Tetragonal Na3AgO3 from first principles

Na3AgO3 was derived from Na3CuO3 (P42/mnm) by replacing Cu by Ag.

Method
We optimised the atoms and lattice with plane-wave PBEsol in VASP, keeping the symmetry. We then ran the hybrid PBE0 (VASP) and mBJ (VASP) on the result. For comparison we relaxed it with the machine-learned potential SevenNet-l3i5.

Computing times, on virtual CPUs of a shared server
Method | k-points | One run
PBEsol (VASP) | 3×3×5 | 5.3 min on 2 CPUs
mBJ (VASP) | 3×3×5 | 21 min on 8 CPUs
PBE0 (VASP) | 1×1×3 | 10 min on 2 CPUs
SevenNet-l3i5 | n/a | 1.9 s on 1 CPU
One run is the wall time to compute the 28-atom cell from scratch, at fixed geometry with those k-points, plus any analysis of its bands, orbitals and charges, which differs between methods.

The PBE0 k-mesh misses a band edge, which was reached by a step of 0.19 eV along the PBEsol bands.

Structure
Tetragonal, P42/mnm (No. 136), with a = 9.485 Å, c = 4.471 Å
O 4g (0.399, 0.601, 0), 8i (0.178, 0.388, 0)
Na 8i (0.130, 0.621, 0), 4f (0.150, 0.150, 0)
Ag 4f (0.386, 0.386, 0)

Na has 4 O at 2.25 to 2.56 Å; Ag has 4 O at 1.98 to 2.04 Å.

Properties
Property | Method and value
Band gap (eV) | PBEsol gives 1.46, PBE0 gives 3.84, mBJ gives 2.63
Formation energy (eV/atom) | PBEsol gives −1.050, SevenNet-l3i5 gives −0.989
Volume per atom (Å³) | PBEsol gives 14.36, SevenNet-l3i5 gives 15.27
Bulk modulus (GPa) | SevenNet-l3i5 gives 39

In PBEsol the gap is indirect; the valence edge is mainly O p and Ag d; the conduction edge is mainly O p and Ag d.

Stability
At 0 K, SevenNet-l3i5 finds no imaginary vibration in a supercell of 56 atoms.